Computed properties of Cu2CdSnSe4 (Ama2)

Cu2CdSnSe4 was derived from Cu2ZnSnSe4 (I-4) by replacing Zn by Cd, then rearranging the Cu and Sn atoms into a pattern of space group Ama2.

VASP relaxed the cell in r2SCAN, with PBE PAW potentials (Cu, Se, Cd, Sn_d), a 500 eV cutoff, Gaussian smearing of 0.1 eV. A copy was also relaxed with PBEsol (VASP) and the machine-learned potential PET-OMAD-S.

Computing times, on virtual CPUs of a shared Intel Xeon server
Method | k-points | One run
r2SCAN (VASP) | 5×5×4 | 4.7 min on 16 CPUs
PBEsol (VASP) | 5×5×4 | 3 min on 8 CPUs
TASK (VASP) | 5×5×4 | 7 min on 8 CPUs
PET-OMAD-S | n/a | under 1 s on 1 CPU
One run is the wall time to compute the 16-atom cell from scratch, at fixed geometry with those k-points, plus any analysis of its bands, orbitals and charges, which differs between methods.

The density of states is a broadened average over interpolated bands, and can be 20% or more from the value at the Fermi level itself.

data_Cu2CdSnSe4
_symmetry_space_group_name_H-M 'Ama2'
_symmetry_Int_Tables_number 40
_cell_length_a 8.227
_cell_length_b 8.271
_cell_length_c 11.615
_cell_angle_alpha 90
_cell_angle_beta 90
_cell_angle_gamma 90
loop_
_atom_site_label
_atom_site_fract_x
_atom_site_fract_y
_atom_site_fract_z
Cu1 0.75 0.2322 0.2537
Cu2 0 0 0.0118
Sn1 0 0 0.4866
Cd1 0.25 0.225 0.2471
Se1 0.75 0.0222 0.1151
Se2 0.25 0.0186 0.6336
Se3 0.0163 0.2262 0.8761

Property | r2SCAN | PBEsol | PET-OMAD-S
Formation energy (eV/atom) | −0.381 | −0.283 | −0.279
Volume per atom (Å³) | 24.70 | 24.12 | 24.04
Bulk modulus (GPa) | n/a | n/a | 56
Density of states within 0.4 eV of E_F (states/eV per atom) | 0.33 | 0.34 | n/a

It has no band gap in r2SCAN, and the states at the Fermi level are mainly Cu d and Se p.

A sample of this composition has been made, with a cell that fits I-42m (Wang et al., 2015).

At 0 K, PET-OMAD-S finds no imaginary vibration at the zone centre. In r2SCAN another ordering, of space group Fmm2, lies 72 meV/atom lower.